Relaxed structures: Ge3Si7

In Ge3Si7, one Si atom in 21 (site 2 of 7) was replaced by B, Mg or Ga. All runs used one cell of 30 atoms, in which the atoms and the lattice relaxed.

Ge3Si7 (Cm), relaxed in PBE (GPAW):
{"group": "Cm", "cell": {"a": 6.809, "b": 3.933, "c": 16.169, "beta": 98.04}, "sites": [["Ge", "2a", 0.3512, 0, 0.0536], ["Ge", "2a", 0.3985, 0.5, 0.6955], ["Ge", "2a", 0.4504, 0.5, 0.851], ["Si", "2a", 0.0481, 0.5, 0.6442], ["Si", "2a", 0.1001, 0, 0.3006], ["Si", "2a", 0.1497, 0, 0.4487], ["Si", "2a", 0.2016, 0.5, 0.1051], ["Si", "2a", 0.2508, 0.5, 0.2528], ["Si", "2a", 0.3007, 0, 0.9021], ["Si", "2a", 0.4989, 0, 0.4965]]}

B substituting for Si (site 2 of 7) in Ge3Si7 (Cm), 1 in 21, relaxed in PBE (GPAW):
30
Lattice="-5.8466 -3.3755 -0.0005 5.8483 -3.3784 0.0003 1.9499 1.1258 15.813" pbc="T T T"
Ge 0.009 -4.498 0.831
Ge -1.947 -1.132 0.82
Ge 1.944 -1.122 0.82
Si -3.894 -2.252 1.668
Si 3.896 -2.254 1.65
Si 0.001 -2.247 1.669
Si -3.889 -2.254 4.034
Si 3.893 -2.255 4.021
Si 0.002 -2.242 4.034
Si -1.936 -3.385 4.801
Si 1.94 -3.383 4.801
Si 5.847 -3.363 4.802
Si -1.914 -3.398 7.175
Si 1.915 -3.398 7.175
Si 5.847 -3.338 7.176
Si -1.951 -1.127 7.875
Si 1.947 -1.127 7.875
Si 0 -4.503 8.114
B 0.003 -4.502 10.183
Si -1.947 -1.125 10.231
Si 1.95 -1.125 10.232
Ge 1.755 -5.516 10.87
Ge 0 -2.477 10.87
Ge 4.093 -2.14 10.87
Ge 1.938 -5.617 13.368
Ge 0.004 -2.268 13.368
Ge 3.915 -2.243 13.368
Si -1.956 -3.371 14.207
Si 1.959 -3.372 14.215
Si 0.001 -0.01 14.207

Mg substituting for Si (site 2 of 7) in Ge3Si7 (Cm), 1 in 21, spin-polarized, relaxed in PBE (GPAW):
30
Lattice="-5.9222 -3.4192 0.0024 5.9232 -3.421 -0.0012 1.9691 1.1369 16.1421" pbc="T T T"
Ge -0.007 -4.564 0.874
Ge 3.949 -4.553 0.895
Ge 1.981 -1.144 0.895
Si 1.968 -5.697 1.699
Si 0 -2.288 1.699
Si 3.954 -2.277 1.718
Si 1.961 -5.694 4.069
Si -0.001 -2.295 4.069
Si 3.96 -2.274 4.083
Si -1.993 -3.408 4.824
Si 1.99 -3.412 4.824
Si 0 -0.023 4.823
Si -1.994 -3.408 7.205
Si 1.994 -3.409 7.204
Si 0 -0.024 7.204
Si 0 -4.561 7.736
Si -1.975 -1.14 8.025
Si 1.974 -1.141 8.024
Mg 0.002 -4.559 10.281
Si 3.943 -4.56 10.429
Si 1.972 -1.146 10.429
Ge -3.882 -2.326 11.301
Ge 3.884 -2.318 11.299
Ge -0.007 -2.2 11.3
Ge -3.937 -2.296 13.78
Ge -0.008 -2.262 13.779
Ge 3.926 -2.294 13.778
Si -1.968 -3.431 14.605
Si 1.954 -3.432 14.589
Si 5.916 -3.41 14.603

Ga substituting for Si (site 2 of 7) in Ge3Si7 (Cm), 1 in 21, relaxed in PBE (GPAW):
30
Lattice="-5.9102 -3.4122 -0.0007 5.9126 -3.4164 0.0004 1.9716 1.1383 16.0196" pbc="T T T"
Ge 0 -4.553 0.859
Ge 3.945 -4.548 0.868
Ge 1.977 -1.14 0.868
Si 1.971 -5.689 1.679
Si 0.002 -2.279 1.679
Si 3.945 -2.276 1.69
Si 1.968 -5.688 4.048
Si 0.001 -2.282 4.048
Si 3.947 -2.275 4.056
Si -1.978 -3.408 4.803
Si 1.978 -3.411 4.805
Si 0 -0.01 4.804
Si -1.972 -3.413 7.18
Si 1.972 -3.415 7.181
Si -0.001 -0.002 7.18
Si -0.002 -4.554 7.885
Si -1.972 -1.138 7.959
Si 1.969 -1.14 7.959
Ga 0.005 -4.551 10.314
Si -1.968 -1.136 10.345
Si 1.973 -1.138 10.345
Ge -3.918 -2.289 11.149
Ge 3.918 -2.291 11.149
Ge 0 -2.25 11.149
Ge -3.924 -2.281 13.635
Ge 0.003 -2.259 13.636
Ge 3.934 -2.282 13.635
Si -1.959 -3.417 14.457
Si 1.966 -3.419 14.451
Si 5.915 -3.406 14.458
